Orthorhombic Zn3SSeTe from first principles

Zn3SSeTe was built from Cd3SSeTe (Imm2; itself made from CdTe by substitution) by replacing Cd by Zn.

Structure relaxed by PBE in the program Quantum ESPRESSO. Also run on that structure: r2SCAN (VASP). Relaxed separately: the machine-learned potential PET-OMat-S and PBEsol (VASP).

Computing times, on virtual CPUs of a shared server
Method | k-points | One run
PBE (Quantum ESPRESSO) | 6×6×6 | 2.7 min on 2 CPUs
PBEsol (VASP) | 6×6×6 | not given
r2SCAN (VASP) | 6×6×6 | not given
PET-OMat-S | n/a | under 1 s on 1 CPU
One run is the wall time to compute the 6-atom cell from scratch, at fixed geometry with those k-points, plus any analysis of its bands, orbitals and charges, which differs between methods.

Spin-orbit coupling is left out of the properties listed below, though the crystal holds Te. The formation energy's elemental references include the S8 molecule.

The crystal is orthorhombic (Imm2). Its primitive cell in extended XYZ format, in Å:
6
Lattice="0 -4.1029 0 -4.1042 0 0 2.0521 -2.0515 -8.6295" pbc="T T T"
S 0 -2.051 -1.358
Se 0 -2.051 -7.318
Zn 0 -4.103 -0.097
Zn -2.052 -2.051 -2.628
Zn 0 -4.103 -5.904
Te -2.052 -4.103 -4.268

Property | Method and value
Band gap (eV) | PBE gives 0.98, r2SCAN gives 1.49, PBEsol gives 1.04
Formation energy (eV/atom) | PBE gives −0.619, PET-OMat-S gives −0.630
Volume per atom (Å³) | PBE gives 24.22, PET-OMat-S gives 24.31, PBEsol gives 23.06
Bulk modulus (GPa) | PET-OMat-S gives 54
Harmonic-mean electron mass (m_e) | PBE gives 0.102
Harmonic-mean hole mass (m_e) | PBE gives 0.23

In PBE the gap is direct.

At 0 K, PET-OMat-S finds no imaginary vibration in a supercell of 24 atoms.